Relaxed structures: GeSiP2

In GeSiP2, every Ge atom was replaced by Zn, Sr or Cd. Each began in the structure of GeSiP2, and the atoms and the lattice relaxed within its symmetry.

ZnSiP2 (P3m1), relaxed in rVV10:
{"group": "P3m1", "cell": {"a": 3.806, "c": 6.314}, "sites": [["P", "1a", 0, 0, 0.3714], ["P", "1b", "1/3", "2/3", 0.8726], ["Si", "1a", 0, 0, 0.0225], ["Zn", "1b", "1/3", "2/3", 0.4835]]}

CdSiP2 (P3m1), relaxed in rVV10:
{"group": "P3m1", "cell": {"a": 3.937, "c": 6.706}, "sites": [["Cd", "1b", "1/3", "2/3", 0.499], ["P", "1a", 0, 0, 0.3446], ["P", "1b", "1/3", "2/3", 0.8871], ["Si", "1a", 0, 0, 0.0193]]}

CdSiP2 (P3m1), held on the lattice of GeSiP2, relaxed in rVV10:
{"group": "P3m1", "cell": {"a": 3.623, "c": 8.343}, "sites": [["Cd", "1b", "1/3", "2/3", 0.5078], ["P", "1a", 0, 0, 0.3042], ["P", "1b", "1/3", "2/3", 0.9069], ["Si", "1a", 0, 0, 0.0312]]}
